Relaxed structures: MnNiAs2

Biaxial strain was applied to MnNiAs2 in the (0001) plane. Positive strain is tensile. The atoms and the rest of the lattice relaxed, so that the only stress is the imposed one.

MnNiAs2 (P-3m1), -1.2% biaxial strain in the (0001) plane, spin-polarized, not the ground state, relaxed in PBE (VASP):
{"group": "P-3m1", "cell": {"a": 3.531, "c": 5.476}, "sites": [["As", "2d", "1/3", "2/3", 0.2596], ["Mn", "1a", 0, 0, 0], ["Ni", "1b", 0, 0, 0.5]]}

MnNiAs2 (P-3m1), -2.4% biaxial strain in the (0001) plane, spin-polarized, not the ground state, relaxed in PBE (VASP):
{"group": "P-3m1", "cell": {"a": 3.488, "c": 5.547}, "sites": [["As", "2d", "1/3", "2/3", 0.2591], ["Mn", "1a", 0, 0, 0], ["Ni", "1b", 0, 0, 0.5]]}

MnNiAs2 (P-3m1), -3.6% biaxial strain in the (0001) plane, spin-polarized, not the ground state, relaxed in PBE (VASP):
{"group": "P-3m1", "cell": {"a": 3.445, "c": 5.625}, "sites": [["As", "2d", "1/3", "2/3", 0.2586], ["Mn", "1a", 0, 0, 0], ["Ni", "1b", 0, 0, 0.5]]}

MnNiAs2 (P-3m1), -3.6% biaxial strain in the (0001) plane, other dimensions held, spin-polarized, not the ground state, relaxed in PBE (VASP):
{"group": "P-3m1", "cell": {"a": 3.445, "c": 5.41}, "sites": [["As", "2d", "1/3", "2/3", 0.2581], ["Mn", "1a", 0, 0, 0], ["Ni", "1b", 0, 0, 0.5]]}
